Relaxed structures: CdHgSTe

In CdHgSTe, one S atom in 8 (next to 1 Cd and 3 Hg) was replaced by P, Cl or As. All runs used one cell of 32 atoms, in which the atoms and the lattice relaxed.

CdHgSTe (P3m1), relaxed in PBEsol (VASP):
{"group": "P3m1", "cell": {"a": 4.374, "c": 14.282}, "sites": [["Cd", "1a", 0, 0, 0.7238], ["Cd", "1c", "2/3", "1/3", 0.5011], ["Hg", "1a", 0, 0, 0.2745], ["Hg", "1c", "2/3", "1/3", 0.997], ["S", "1a", 0, 0, 0.5474], ["S", "1c", "2/3", "1/3", 0.3235], ["Te", "1a", 0, 0, 0.0765], ["Te", "1c", "2/3", "1/3", 0.8021]]}

P substituting for S (next to 1 Cd and 3 Hg) in CdHgSTe (P3m1), 1 in 8, spin-polarized, relaxed in PBEsol (VASP):
32
Lattice="8.6964 0.0019 0.0002 -4.3466 7.5263 0.0009 0.0003 0.0018 14.395" pbc="T T T"
Hg 2.172 1.257 0.044
Hg 6.471 1.266 0.065
Hg 0.02 4.966 0.055
Hg 4.387 5.071 0.063
Te 2.174 1.256 2.836
Te 6.561 1.276 2.836
Te -0.037 5.042 2.829
Te 4.346 4.976 2.834
Cd 4.381 0.032 3.984
Cd 2.128 3.781 3.984
Cd 4.362 7.483 3.987
Cd -2.172 3.765 4.053
S 4.384 0.011 6.484
S 2.148 3.792 6.484
S 4.341 7.493 6.487
S -2.173 3.763 6.552
Cd 2.175 1.257 7.135
Cd 6.545 1.243 7.259
Cd 0 5.045 7.261
Cd 4.326 5.005 7.259
P 2.177 1.256 9.652
S 6.727 1.243 9.79
S 4.238 4.843 9.791
S -0.096 5.199 9.793
Hg 6.522 3.759 10.298
Hg 4.403 0.559 10.366
Hg 1.657 3.529 10.369
Hg -3.879 7.192 10.353
Te 6.521 3.767 13.246
Te 8.673 0.029 13.257
Te 2.209 3.781 13.264
Te -0.002 7.503 13.266

Cl substituting for S (next to 1 Cd and 3 Hg) in CdHgSTe (P3m1), 1 in 8, relaxed in PBEsol (VASP):
{"group": "P3m1", "cell": {"a": 8.841, "c": 14.258}, "sites": [["Cd", "1a", 0, 0, 0.4923], ["Cd", "1c", "2/3", "1/3", 0.2734], ["Cd", "3d", 0.1668, 0.3335, 0.2761], ["Cd", "3d", 0.5007, 0.0014, 0.4939], ["Cl", "1a", 0, 0, 0.674], ["Hg", "1a", 0, 0, 0.0044], ["Hg", "1c", "2/3", "1/3", 0.7325], ["Hg", "3d", 0.0029, 0.5015, 0.003], ["Hg", "3d", 0.1894, 0.3787, 0.7294], ["S", "1c", "2/3", "1/3", 0.4508], ["S", "3d", 0.1661, 0.3322, 0.4536], ["S", "3d", 0.5032, 0.0064, 0.6733], ["Te", "1a", 0, 0, 0.1998], ["Te", "1c", "2/3", "1/3", 0.929], ["Te", "3d", 0.0012, 0.5006, 0.1995], ["Te", "3d", 0.1659, 0.3318, 0.9247]]}

As substituting for S (next to 1 Cd and 3 Hg) in CdHgSTe (P3m1), 1 in 8, relaxed in PBEsol (VASP):
{"group": "P3m1", "cell": {"a": 8.707, "c": 14.462}, "sites": [["As", "1a", 0, 0, 0.6711], ["Cd", "1a", 0, 0, 0.4928], ["Cd", "1c", "2/3", "1/3", 0.2845], ["Cd", "3d", 0.0037, 0.5019, 0.503], ["Cd", "3d", 0.1673, 0.3346, 0.2758], ["Hg", "1a", 0, 0, 0.0014], ["Hg", "1c", "2/3", "1/3", 0.7156], ["Hg", "3d", 0.1613, 0.3227, 0.7239], ["Hg", "3d", 0.5027, 0.0054, 0.0067], ["S", "1c", "2/3", "1/3", 0.4571], ["S", "3d", 0.0028, 0.5014, 0.6788], ["S", "3d", 0.1689, 0.3377, 0.4486], ["Te", "1a", 0, 0, 0.1954], ["Te", "1c", "2/3", "1/3", 0.9194], ["Te", "3d", 0.1693, 0.3385, 0.9247], ["Te", "3d", 0.5023, 0.0046, 0.198]]}

As substituting for S (next to 1 Cd and 3 Hg) in CdHgSTe (P3m1), 1 in 8, relaxed in r2SCAN (VASP):
{"group": "P3m1", "cell": {"a": 8.791, "c": 14.589}, "sites": [["As", "1a", 0, 0, 0.6693], ["Cd", "1a", 0, 0, 0.4913], ["Cd", "1c", "2/3", "1/3", 0.2837], ["Cd", "3d", 0.0034, 0.5017, 0.5036], ["Cd", "3d", 0.1671, 0.3342, 0.2755], ["Hg", "1a", 0, 0, 0.0006], ["Hg", "1c", "2/3", "1/3", 0.7141], ["Hg", "3d", 0.1592, 0.3183, 0.7242], ["Hg", "3d", 0.5031, 0.0062, 0.0068], ["S", "1c", "2/3", "1/3", 0.4566], ["S", "3d", 0.0028, 0.5014, 0.6789], ["S", "3d", 0.169, 0.338, 0.4484], ["Te", "1a", 0, 0, 0.1956], ["Te", "1c", "2/3", "1/3", 0.9197], ["Te", "3d", 0.1694, 0.3388, 0.9257], ["Te", "3d", 0.502, 0.0041, 0.1984]]}
